Relaxed structures: Cd3SnS4

The amount of As in Cd3SnS4 was varied, by putting it in place of one S atom (next to 4 Cd and 2 Sn) in cells of 32, 16 and 8 atoms. In each cell the atoms and the lattice relaxed.

Cd3SnS4 (Cmmm), relaxed in PBEsol (GPAW):
{"group": "Cmmm", "cell": {"a": 7.721, "b": 10.934, "c": 3.884}, "sites": [["Cd", "2d", 0, 0, 0.5], ["Cd", "4e", 0.25, 0.25, 0], ["S", "4g", 0.2399, 0, 0], ["S", "4j", 0, 0.2444, 0.5], ["Sn", "2c", 0, 0.5, 0.5]]}

Cd3SnS4 (Cmmm), relaxed in PBE+D3 (Quantum ESPRESSO):
{"group": "Cmmm", "cell": {"a": 7.802, "b": 11.036, "c": 3.917}, "sites": [["Cd", "2d", 0, 0, 0.5], ["Cd", "4e", 0.25, 0.25, 0], ["S", "4g", 0.2411, 0, 0], ["S", "4j", 0, 0.245, 0.5], ["Sn", "2c", 0, 0.5, 0.5]]}

Cd3SnS4 (Cmmm), relaxed in LAK (VASP):
{"group": "Cmmm", "cell": {"a": 7.986, "b": 11.273, "c": 4.007}, "sites": [["Cd", "2d", 0, 0, 0.5], ["Cd", "4e", 0.25, 0.25, 0], ["S", "4g", 0.2394, 0, 0], ["S", "4j", 0, 0.2441, 0.5], ["Sn", "2c", 0, 0.5, 0.5]]}

Cd3SnS4 (Cmmm), relaxed in revPBE (SIESTA):
{"group": "Cmmm", "cell": {"a": 7.969, "b": 11.268, "c": 4.004}, "sites": [["Cd", "2d", 0, 0, 0.5], ["Cd", "4e", 0.25, 0.25, 0], ["S", "4g", 0.2386, 0, 0], ["S", "4j", 0, 0.2436, 0.5], ["Sn", "2c", 0, 0.5, 0.5]]}

As substituting for S (next to 4 Cd and 2 Sn) in Cd3SnS4 (Cmmm), 6.25% As, relaxed in PBEsol (GPAW):
{"group": "Fmm2", "cell": {"a": 7.763, "b": 21.871, "c": 15.448}, "sites": [["As", "4a", 0, 0, 0.1182], ["Cd", "8b", 0.25, 0.25, 0.2504], ["Cd", "8c", 0, 0.1244, 0.126], ["Cd", "8c", 0, 0.1245, 0.876], ["Cd", "8c", 0, 0.1254, 0.3748], ["Cd", "8c", 0, 0.1254, 0.6251], ["Cd", "8d", 0.2476, 0, 0.4974], ["S", "4a", 0, 0, 0.3805], ["S", "4a", 0, 0, 0.6241], ["S", "4a", 0, 0, 0.8771], ["S", "8c", 0, 0.2481, 0.13], ["S", "8c", 0, 0.2495, 0.8712], ["S", "16e", 0.2459, 0.1238, 0.4992], ["S", "16e", 0.246, 0.1274, 0.7521], ["Sn", "8b", 0.25, 0.25, 0.4995], ["Sn", "8d", 0.2482, 0, 0.2471]]}

As substituting for S (next to 4 Cd and 2 Sn) in Cd3SnS4 (Cmmm), 6.25% As, relaxed in revPBE (SIESTA):
{"group": "Fmm2", "cell": {"a": 8.011, "b": 22.552, "c": 15.933}, "sites": [["As", "4a", 0, 0, 0.1176], ["Cd", "8b", 0.25, 0.25, 0.2502], ["Cd", "8c", 0, 0.1244, 0.1265], ["Cd", "8c", 0, 0.1247, 0.8757], ["Cd", "8c", 0, 0.1256, 0.3754], ["Cd", "8c", 0, 0.1257, 0.6251], ["Cd", "8d", 0.2474, 0, 0.4966], ["S", "4a", 0, 0, 0.381], ["S", "4a", 0, 0, 0.6244], ["S", "4a", 0, 0, 0.8774], ["S", "8c", 0, 0.2474, 0.1313], ["S", "8c", 0, 0.2496, 0.8702], ["S", "16e", 0.2446, 0.1232, 0.4991], ["S", "16e", 0.2449, 0.1276, 0.7523], ["Sn", "8b", 0.25, 0.25, 0.4994], ["Sn", "8d", 0.2486, 0, 0.2465]]}

As substituting for S (next to 4 Cd and 2 Sn) in Cd3SnS4 (Cmmm), 12.5% As, relaxed in PBEsol (GPAW):
16
Lattice="-7.7442 0 0 3.8721 -5.4539 3.8836 -3.8721 5.4539 3.8836" pbc="T T T"
As -5.912 0 0
S -1.899 0 0
S 0.028 -2.711 1.942
Sn -3.929 0 1.883
S -7.716 2.711 1.942
Cd -0.035 0 1.981
Cd -5.781 -2.731 3.884
Cd -1.928 -2.733 3.884
S -5.803 0 3.884
S -1.873 0 3.884
Cd -9.672 2.733 3.884
Cd -5.781 2.731 3.884
S 0.028 -2.711 5.825
Cd -0.035 0 5.786
S -7.716 2.711 5.825
Sn -3.929 0 5.884

As substituting for S (next to 4 Cd and 2 Sn) in Cd3SnS4 (Cmmm), 12.5% As, relaxed in revPBE (SIESTA):
16
Lattice="-7.986 0 0 3.993 -5.6311 4.0027 -3.993 5.6311 4.0027" pbc="T T T"
As -6.106 0 0
S -1.952 0 0
Sn -4.059 0 1.94
S 0.031 -2.796 2.003
Cd -0.043 0 2.045
S -7.955 2.796 2.003
Cd -5.958 -2.823 4.003
Cd -1.992 -2.825 4.003
S -5.988 0 4.003
S -1.906 0 4.003
Cd -9.978 2.825 4.003
Cd -5.958 2.823 4.003
S 0.031 -2.796 6.002
Cd -0.043 0 5.96
S -7.955 2.796 6.002
Sn -4.059 0 6.066

As substituting for S (next to 4 Cd and 2 Sn) in Cd3SnS4 (Cmmm), 25% As, relaxed in PBEsol (GPAW):
8
Lattice="0 0 3.884 3.8819 -5.4697 0 3.8819 5.4697 0" pbc="T T T"
Cd 1.971 -2.728 0
As 1.907 0 0
S 5.846 0 0
Cd 1.971 2.728 0
S 3.942 -2.711 1.942
Sn 3.775 0 1.942
Cd 7.701 0 1.942
S 3.942 2.711 1.942

As substituting for S (next to 4 Cd and 2 Sn) in Cd3SnS4 (Cmmm), 25% As, relaxed in PBE+D3 (Quantum ESPRESSO):
8
Lattice="0 0 3.92 3.9169 -5.5123 0 3.9169 5.5123 0" pbc="T T T"
Cd 1.968 -2.751 0
As 1.947 0 0
S 5.9 0 0
Cd 1.968 2.751 0
S 3.974 -2.723 1.96
Sn 3.823 0 1.96
Cd 7.78 0 1.96
S 3.974 2.723 1.96

As substituting for S (next to 4 Cd and 2 Sn) in Cd3SnS4 (Cmmm), 25% As, relaxed in LAK (VASP):
8
Lattice="0 0 4.0178 4.0359 -5.5958 0 4.0359 5.5958 0" pbc="T T T"
Cd 6.007 -2.789 0
As 2.062 0 0
S 6.153 0 0
Cd 6.007 2.789 0
S 4.112 -2.747 2.009
Sn 3.894 0 2.009
Cd 8.009 0 2.009
S 4.112 2.747 2.009

As substituting for S (next to 4 Cd and 2 Sn) in Cd3SnS4 (Cmmm), 25% As, relaxed in revPBE (SIESTA):
8
Lattice="0 0 4.0129 4.0043 -5.6303 0 4.0043 5.6303 0" pbc="T T T"
Cd 2.021 -2.809 0
As 1.974 0 0
S 6.052 0 0
Cd 2.021 2.809 0
S 4.078 -2.787 2.006
Sn 3.882 0 2.006
Cd 7.928 0 2.006
S 4.078 2.787 2.006
